Monoclinic MnCoAs2P2 from first principles

MnCoAs2P2 was built from MnCoAs4 (P2/m; itself made from FeSb2 by substitution) by making a 2 + 2 superlattice of As and P (010) planes (on the ordered crystal's own axes).

Method
Structure relaxed by PBEsol in the program VASP. Also run on that structure: LDA (Quantum ESPRESSO). Relaxed separately: the machine-learned potential SevenNet-0.

Computing times, on virtual CPUs of a shared server
Method | k-points | One run
PBEsol (VASP) | 7×6×6 | not given
LDA (Quantum ESPRESSO) | 7×6×6 | 8.2 min on 16 CPUs
SevenNet-0 | n/a | under 1 s on 1 CPU
One run is the wall time to compute the 12-atom cell from scratch, at fixed geometry with those k-points, plus any analysis of its bands, orbitals and charges, which differs between methods.

The density of states is a broadened average over interpolated bands, and can be 20% or more from the value at the Fermi level itself. The formation energy's elemental references include antiferromagnetic fcc Mn and orthorhombic P. The spins were started parallel, and another order may lie lower.

Structure
Monoclinic, P2 (No. 3), with a = 5.096 Å, b = 5.606 Å, c = 5.794 Å, β = 90.0°
Mn 1a (0, 0.011, 0), 1a (0, 0.488, 0)
Co 1d (1/2, 0.232, 1/2), 1d (1/2, 0.768, 1/2)
P 2e (0.171, 0.003, 0.632), 2e (0.328, 0.247, 0.128)
As 2e (0.184, 0.498, 0.637), 2e (0.320, 0.752, 0.139)

Properties
Property | PBEsol | SevenNet-0 | LDA
Formation energy (eV/atom) | −0.447 | −0.451 | n/a
Spin moment per atom (μB) | 0.13 | n/a | 0.06
Volume per atom (Å³) | 13.79 | 14.48 | n/a
Bulk modulus (GPa) | n/a | 136 | n/a
Density of states within 0.4 eV of E_F (states/eV per atom) | 0.41 | n/a | 0.47

It has no band gap in PBEsol, and the states at the Fermi level are mainly Mn d and Co d.

Stability
At 0 K, SevenNet-0 finds no imaginary vibration in a supercell of 24 atoms.